Monoclinic YHOSe from first principles

The starting structure is a calculated one, made by putting other elements into a structure from the Materials Project or the Crystallography Open Database and relaxing it with the learned potential PET-OMat.

How was it computed?
The geometry is from HSE06 (our DFT code, 420 eV cutoff) under symmetry constraints. Values from r2SCAN (our DFT code) and the machine-learned potential SevenNet-l3i5+D3(BJ) follow a separate relaxation.

Computing times, on virtual CPUs of a shared Intel Xeon server
Method | k-points | One run
HSE06 (our DFT code) | 5×6×4 | 2.5 min on 2 CPUs
r2SCAN (our DFT code) | 5×6×4 | 2 min on 1 CPU
mBEEF (VASP) | 5×6×4 | not given
r2SCAN+D3(BJ)-ATM (our DFT code) | 5×6×4 | 50 s on 1 CPU
HISS (our DFT code) | 3×4×2 | 2.2 min on 1 CPU
SevenNet-l3i5+D3(BJ) | n/a | 1.1 s on 1 CPU
One run is the wall time to compute the 8-atom cell from scratch, at fixed geometry with those k-points, plus any analysis of its bands, orbitals and charges, which differs between methods.

Where are the atoms?
The crystal is monoclinic (P21/m). Its primitive cell in POSCAR format:
YHOSe
1.0
5.6985 0 0.0452
0 3.9986 0
-2.7081 0 5.8633
H O Se Y
2 2 2 2
Direct
0.6561 0.75 0.8941
0.3439 0.25 0.1059
0.8311 0.75 0.9055
0.1689 0.25 0.0945
0.6877 0.75 0.3566
0.3123 0.25 0.6434
0.1466 0.75 0.2782
0.8534 0.25 0.7218

Y has 3 O at 2.34 to 2.35 and 4 Se at 2.86 to 2.94 Å; H has 1 O at 0.97 and 3 Se at 2.80 to 2.92 Å.

What is known of its stability?
At 0 K, PBEsol in our DFT code finds no imaginary vibration at the zone centre.

What does the calculation predict?
Property | Method and value
Band gap (eV) | HSE06 gives 3.07, r2SCAN gives 2.54
Formation energy (eV/atom) | HSE06 gives −2.145, r2SCAN gives −2.197, SevenNet-l3i5+D3(BJ) gives −2.005
Volume per atom (Å³) | HSE06 gives 16.76, r2SCAN gives 16.78, SevenNet-l3i5+D3(BJ) gives 16.69
Bulk modulus (GPa) | SevenNet-l3i5+D3(BJ) gives 56
Harmonic-mean electron mass (m_e) | r2SCAN gives 1.511
Shear modulus (GPa) | SevenNet-l3i5+D3(BJ) gives 20

In HSE06 the gap is indirect.